Relaxed structures: LaBiAl2O6

In LaBiAl2O6, every Bi atom was replaced by Sc, Ti or Lu. Each began in the structure of LaBiAl2O6, and the atoms and the lattice relaxed within its symmetry.

LaLuAl2O6 (P4/nbm), held on the lattice of LaBiAl2O6, relaxed in PBEsol:
{"group": "P4/nbm", "origin": 2, "cell": {"a": 5.317, "c": 7.592}, "sites": [["Al", "4g", 0.25, 0.25, 0.2578], ["La", "2c", 0.25, 0.75, 0], ["Lu", "2d", 0.25, 0.75, 0.5], ["O", "2a", 0.25, 0.25, 0], ["O", "2b", 0.25, 0.25, 0.5], ["O", "8m", 0.0555, 0.5555, 0.7392]]}
